Computed properties of In5CuSe6S2 (R3m)

This crystal was built from Sc5CuS8 (F-43m) by replacing 75% of the S by Se in an ordered pattern, then replacing Sc by In.

r2SCAN: meta-GGA DFT (VASP), gave the structure
PBEsol: plane-wave DFT (VASP), relaxed for itself
PET-MAD-S 1.6: machine-learned potential, relaxed for itself

Computing times, on virtual CPUs of a shared Intel Xeon server
Method | k-points | One run
r2SCAN (VASP) | 5×5×5 | 6 min on 16 CPUs
PBEsol (VASP) | 5×5×5 | 3.3 min on 6 CPUs
PET-MAD-S 1.6 | n/a | under 1 s on 1 CPU
One run is the wall time to compute the 14-atom cell from scratch, at fixed geometry with those k-points, plus any analysis of its bands, orbitals and charges, which differs between methods.

The formation energy's elemental references include the S8 molecule. The density of states is a broadened average over interpolated bands, and can be 20% or more from the value at the Fermi level itself.

Formation energy (eV/atom): r2SCAN gives −0.657, PBEsol gives −0.484, PET-MAD-S 1.6 gives −0.664
Volume per atom (Å³): r2SCAN gives 24.63, PBEsol gives 24.20, PET-MAD-S 1.6 gives 24.53
Bulk modulus (GPa): PET-MAD-S 1.6 gives 63
Density of states within 0.4 eV of E_F (states/eV per atom): r2SCAN gives 0.26, PBEsol gives 0.26

It has no band gap in r2SCAN, and the states at the Fermi level are mainly Cu d and Se p.

At 0 K, PET-MAD-S 1.6 finds no imaginary vibration at the zone centre.

data_In5CuSe6S2
_symmetry_space_group_name_H-M 'R3m'
_symmetry_Int_Tables_number 160
_cell_length_a 7.882
_cell_length_b 7.882
_cell_length_c 19.229
_cell_angle_alpha 90
_cell_angle_beta 90
_cell_angle_gamma 120
loop_
_atom_site_label
_atom_site_fract_x
_atom_site_fract_y
_atom_site_fract_z
Se1 0.1774 0.3547 0.2068
S1 0 0 0.3885
Se2 0.3329 0.1664 0.0416
S2 0 0 0.8684
In1 0 0 0.2585
In2 0.5087 0.0174 0.1231
In3 0 0 0.6324
Cu1 0 0 0.9875